Relaxed structures: Co2AgSn4

Films of Co2AgSn4 were cut with (0001) or (10-11) faces. Each has the bulk's composition, and bare surfaces. Indices refer to the conventional cell of the ordered crystal (R-3m). The in-plane lattice was held at the bulk's, and all atoms relaxed.

The (0001) surface of Co2AgSn4 (R-3m), 9.0 Å film, relaxed in r2SCAN:
7
Lattice="4.1698 0 0 -2.0849 3.6111 0 0 0 20.2527" pbc="T T F"
Sn 0 0 6.534
Co 2.085 1.204 7.452
Sn 0 2.407 8.465
Ag 2.085 1.204 10.126
Sn 0 0 11.788
Co 2.085 1.204 12.801
Sn 0 2.407 13.718

The (0001) surface of Co2AgSn4 (R-3m), 9.0 Å film, relaxed in PBEsol:
7
Lattice="4.1406 0 0 -2.0703 3.5859 0 0 0 20.2527" pbc="T T F"
Sn 0 0 6.56
Co 2.07 1.195 7.471
Sn 0 2.391 8.529
Ag 2.07 1.195 10.126
Sn 0 0 11.724
Co 2.07 1.195 12.782
Sn 0 2.391 13.693
